Relaxed structures: Si5GeSn4

One point defect at a time was put into Si5GeSn4: Si vacancy (site 1 of 3); Si-on-Sn antisite (site 1 of 2); Sn vacancy (site 2 of 2). The perfect cell has 30 atoms. Its lattice was held, and the atoms relaxed.

Si5GeSn4 (I-4m2), relaxed in r2SCAN:
{"group": "I-4m2", "cell": {"a": 4.191, "c": 29.62}, "sites": [["Ge", "2b", 0, 0, 0.5], ["Si", "2d", 0, 0.5, 0.75], ["Si", "4f", 0, 0.5, 0.1473], ["Si", "4f", 0, 0.5, 0.5445], ["Sn", "4e", 0, 0, 0.096], ["Sn", "4e", 0, 0, 0.3013]]}

Si5GeSn4 (I-4m2), relaxed in PBEsol:
{"group": "I-4m2", "cell": {"a": 4.181, "c": 29.492}, "sites": [["Ge", "2b", 0, 0, 0.5], ["Si", "2d", 0, 0.5, 0.75], ["Si", "4f", 0, 0.5, 0.1473], ["Si", "4f", 0, 0.5, 0.5444], ["Sn", "4e", 0, 0, 0.0959], ["Sn", "4e", 0, 0, 0.3014]]}

A neutral Si vacancy (site 1 of 3) in Si5GeSn4 (I-4m2), 30-atom cell, relaxed in r2SCAN:
29
Lattice="4.1908 4.1908 0 8.3817 -4.1908 0 -2.0954 -2.0954 -14.8098" pbc="T T T"
Si 6.28 -4.189 -13.507
Si 2.095 0 -13.519
Si 6.293 -0.002 -13.507
Sn 2.093 -2.094 -11.968
Sn 6.286 -2.095 -11.969
Sn 2.098 2.094 -11.968
Si 0 -2.095 -10.423
Si 4.193 -2.104 -10.439
Si 8.38 -2.087 -10.439
Sn 8.383 -4.169 -8.901
Sn 4.19 -0.022 -8.901
Sn 8.382 0 -8.885
Si 6.303 -4.221 -7.355
Si 2.095 0 -7.355
Si 6.27 0.03 -7.355
Sn 6.286 -2.095 -5.872
Sn 1.858 -2.074 -5.783
Sn 2.333 2.074 -5.783
Si 8.466 -2.188 -4.36
Si 4.106 -2.003 -4.36
Sn 0.017 -0.248 -2.938
Sn 8.382 0 -2.862
Sn 4.174 0.248 -2.938
Si 2.095 0 -1.364
Si 6.264 0.021 -1.363
Si 10.5 -0.021 -1.363
Ge 6.286 -2.095 -0.041
Ge 10.455 -2.098 -0.025
Ge 6.308 2.098 -0.025

A neutral Si vacancy (site 1 of 3) in Si5GeSn4 (I-4m2), 30-atom cell, relaxed in PBEsol:
29
Lattice="4.1809 4.1809 0 8.3617 -4.1809 0 -2.0904 -2.0904 -14.7458" pbc="T T T"
Si 6.265 -4.178 -13.461
Si 2.09 0 -13.475
Si 6.278 -0.003 -13.461
Sn 2.088 -2.09 -11.918
Sn 6.271 -2.09 -11.919
Sn 2.093 2.09 -11.918
Si 0 -2.09 -10.367
Si 4.183 -2.098 -10.387
Si 8.36 -2.082 -10.387
Sn 8.376 -4.156 -8.839
Sn 4.166 -0.024 -8.839
Sn 8.362 0 -8.832
Si 6.292 -4.23 -7.307
Si 2.09 0 -7.264
Si 6.25 0.05 -7.307
Sn 6.271 -2.09 -5.854
Sn 1.811 -2.08 -5.683
Sn 2.37 2.08 -5.683
Si 8.44 -2.177 -4.341
Si 4.103 -2.004 -4.341
Sn 0.008 -0.287 -2.994
Sn 4.173 0.287 -2.994
Sn 8.362 0 -2.845
Si 2.09 0 -1.408
Si 6.232 0.024 -1.372
Si 10.491 -0.024 -1.372
Ge 6.271 -2.09 -0.057
Ge 10.429 -2.102 -0.048
Ge 6.294 2.102 -0.048

A neutral Si-on-Sn antisite (site 1 of 2) in Si5GeSn4 (I-4m2), 30-atom cell, relaxed in r2SCAN:
30
Lattice="4.1908 4.1908 0 8.3817 -4.1908 0 -2.0954 -2.0954 -14.8098" pbc="T T T"
Si 6.286 -4.191 -13.545
Si 2.111 0.013 -13.521
Si 6.27 -0.013 -13.521
Sn 2.095 -2.095 -11.983
Sn 6.292 -2.105 -11.985
Sn 10.471 -2.086 -11.985
Si -0.009 -2.087 -10.446
Si 4.2 -2.104 -10.446
Si 8.382 -2.095 -10.447
Sn 8.371 -4.183 -8.906
Sn 4.191 0 -8.909
Sn 8.392 -0.008 -8.906
Si 2.083 -0.021 -7.376
Si 6.299 0.021 -7.376
Si 6.286 -4.191 -7.349
Sn 2.095 -2.095 -5.798
Sn 6.258 -2.065 -5.843
Sn 2.123 2.065 -5.843
Si 8.382 -2.095 -4.367
Si 4.193 -1.948 -4.243
Si 4.189 1.948 -4.243
Sn 0.027 -0.027 -2.851
Sn 8.355 0.027 -2.851
Si 4.191 0 -2.83
Si 2.222 0.002 -1.43
Si 6.16 -0.002 -1.43
Si 10.477 0 -1.331
Ge 6.286 2.095 -0.078
Ge 6.258 -2.081 -0.046
Ge 2.124 2.081 -0.046

A neutral Si-on-Sn antisite (site 1 of 2) in Si5GeSn4 (I-4m2), 30-atom cell, relaxed in PBEsol:
30
Lattice="4.1809 4.1809 0 8.3617 -4.1809 0 -2.0904 -2.0904 -14.7458" pbc="T T T"
Si 6.271 -4.181 -13.491
Si 2.107 0.013 -13.465
Si 6.254 -0.013 -13.465
Sn 2.09 -2.09 -11.932
Sn 6.278 -2.101 -11.936
Sn 10.445 -2.08 -11.936
Si -0.01 -2.081 -10.402
Si 4.191 -2.1 -10.402
Si 8.362 -2.09 -10.403
Sn 8.35 -4.173 -8.867
Sn 4.181 0 -8.872
Sn 8.373 -0.008 -8.867
Si 6.271 -4.181 -7.315
Si 2.078 -0.023 -7.344
Si 6.284 0.023 -7.344
Sn 2.09 -2.09 -5.769
Sn 6.241 -2.059 -5.817
Sn 2.121 2.059 -5.817
Si 8.362 -2.09 -4.348
Si 4.183 -1.943 -4.222
Si 4.179 1.943 -4.222
Sn 0.027 -0.027 -2.837
Si 4.181 0 -2.815
Sn 8.335 0.027 -2.837
Si 2.218 0.002 -1.423
Si 6.144 -0.002 -1.423
Si 10.452 0 -1.323
Ge 6.271 2.09 -0.08
Ge 6.243 -2.074 -0.047
Ge 2.119 2.074 -0.047
